Relaxed structures: Ge4SSe3

A uniaxial stress strained Ge4SSe3 along [010]. Positive strain is tensile. Indices refer to the conventional cell of the ordered crystal (P21). The atoms and the rest of the lattice relaxed, so that the only stress is the imposed one.

Ge4SSe3 (P21), -2.4% uniaxial strain along [010], relaxed in rev-vdW-DF2 (VASP):
{"group": "P2_1", "cell": {"a": 7.752, "b": 4.265, "c": 11.596, "beta": 109.5}, "sites": [["Ge", "2a", 0.0723, 0.3813, 0.8753], ["Ge", "2a", 0.1883, 0.6047, 0.6273], ["Ge", "2a", 0.312, 0.1042, 0.3732], ["Ge", "2a", 0.4445, 0.8928, 0.1222], ["S", "2a", 0.3283, 0.0042, 0.9023], ["Se", "2a", 0.0714, 0.5101, 0.3933], ["Se", "2a", 0.1796, 0.492, 0.1066], ["Se", "2a", 0.4279, 0.0106, 0.6071]]}

Ge4SSe3 (P21), -1.2% uniaxial strain along [010], relaxed in rev-vdW-DF2 (VASP):
{"group": "P2_1", "cell": {"a": 7.712, "b": 4.317, "c": 11.562, "beta": 109.47}, "sites": [["Ge", "2a", 0.0714, 0.3775, 0.874], ["Ge", "2a", 0.1891, 0.6087, 0.6284], ["Ge", "2a", 0.3112, 0.1082, 0.3719], ["Ge", "2a", 0.4448, 0.889, 0.1229], ["S", "2a", 0.3284, 0.0053, 0.9025], ["Se", "2a", 0.0715, 0.509, 0.3938], ["Se", "2a", 0.1794, 0.4925, 0.1059], ["Se", "2a", 0.4277, 0.0096, 0.6065]]}

Ge4SSe3 (P21), +1.2% uniaxial strain along [010], relaxed in rev-vdW-DF2 (VASP):
{"group": "P2_1", "cell": {"a": 7.637, "b": 4.422, "c": 11.511, "beta": 109.32}, "sites": [["Ge", "2a", 0.0603, 0.3859, 0.3705], ["Ge", "2a", 0.1978, 0.6289, 0.1277], ["Ge", "2a", 0.3215, 0.116, 0.8763], ["Ge", "2a", 0.4394, 0.8856, 0.6295], ["S", "2a", 0.4259, 0.9915, 0.0971], ["Se", "2a", 0.0746, 0.5051, 0.8954], ["Se", "2a", 0.1781, 0.4931, 0.6055], ["Se", "2a", 0.3228, 0.9939, 0.3944]]}

Ge4SSe3 (P21), +2.4% uniaxial strain along [010], relaxed in rev-vdW-DF2 (VASP):
{"group": "P2_1", "cell": {"a": 7.601, "b": 4.474, "c": 11.491, "beta": 109.27}, "sites": [["Ge", "2a", 0.0599, 0.3836, 0.37], ["Ge", "2a", 0.1981, 0.6311, 0.1282], ["Ge", "2a", 0.3213, 0.1182, 0.876], ["Ge", "2a", 0.4395, 0.8835, 0.6298], ["S", "2a", 0.4259, 0.9896, 0.0969], ["Se", "2a", 0.0749, 0.5034, 0.8959], ["Se", "2a", 0.1779, 0.4948, 0.6051], ["Se", "2a", 0.323, 0.9958, 0.3946]]}

Ge4SSe3 (P21), +2.4% uniaxial strain along [010], other dimensions held, relaxed in rev-vdW-DF2 (VASP):
{"group": "P2_1", "cell": {"a": 7.672, "b": 4.474, "c": 11.537, "beta": 109.37}, "sites": [["Ge", "2a", 0.0604, 0.3836, 0.371], ["Ge", "2a", 0.1976, 0.6313, 0.1271], ["Ge", "2a", 0.3218, 0.1181, 0.8768], ["Ge", "2a", 0.4391, 0.8833, 0.6289], ["S", "2a", 0.4257, 0.9887, 0.0966], ["Se", "2a", 0.0749, 0.5024, 0.8958], ["Se", "2a", 0.1779, 0.4958, 0.6051], ["Se", "2a", 0.323, 0.9968, 0.3948]]}
